Relaxed structures: InGa2P3

The amount of Si in InGa2P3 was varied, by putting it in place of one P atom (next to 2 Ga and 2 In) in cells of 30 and 12 atoms. In each cell the atoms and the lattice relaxed.

Si substituting for P (next to 2 Ga and 2 In) in InGa2P3 (I-4m2), 6.67% Si, relaxed in PBEsol (VASP):
30
Lattice="7.8983 3.9007 0 3.964 -7.8312 0 1.9672 5.866 -8.4797" pbc="T T T"
P 5.895 -0.011 -6.888
Si 9.88 -0.015 -6.86
P 5.939 3.917 -6.905
P 9.858 3.884 -6.905
P 9.902 7.812 -6.888
Ga 3.926 -0.011 -5.583
Ga 7.88 -0.007 -5.589
Ga 11.88 -0.023 -5.589
Ga 3.972 3.912 -5.583
Ga 7.898 3.901 -5.574
P 3.961 -1.961 -4.228
P 7.901 -1.97 -4.228
P 7.879 1.944 -4.225
P 3.949 1.95 -4.234
P 7.918 5.858 -4.225
Ga 5.931 -1.965 -2.911
Ga 9.891 -1.96 -2.917
Ga 1.977 1.942 -2.894
Ga 9.87 1.93 -2.917
Ga 5.921 1.959 -2.894
P 5.923 -3.916 -1.58
P 9.888 -3.909 -1.574
P 1.975 -0.021 -1.574
P 5.94 -0.014 -1.58
P 9.88 -0.015 -1.565
In 7.901 -3.954 -0.037
In 3.96 -3.922 -0.002
In 3.961 0.023 -0.037
In 7.902 -0.009 -0.002
In 7.898 3.901 -0.005

Si substituting for P (next to 2 Ga and 2 In) in InGa2P3 (I-4m2), 16.7% Si, relaxed in PBEsol (VASP):
12
Lattice="3.9742 3.8522 0 3.9727 -3.8506 0 1.9871 1.9261 -8.6216" pbc="T T T"
P 5.96 0.001 -6.992
Si 5.961 3.853 -6.953
Ga 3.987 0 -5.668
Ga 7.934 0.002 -5.668
P 3.973 -1.925 -4.277
P 3.974 1.927 -4.287
Ga 1.993 1.91 -2.967
Ga 5.955 1.943 -2.967
P 1.987 0 -1.594
P 5.96 0.001 -1.623
In 3.982 0.021 -0.055
In 3.966 3.832 -0.055
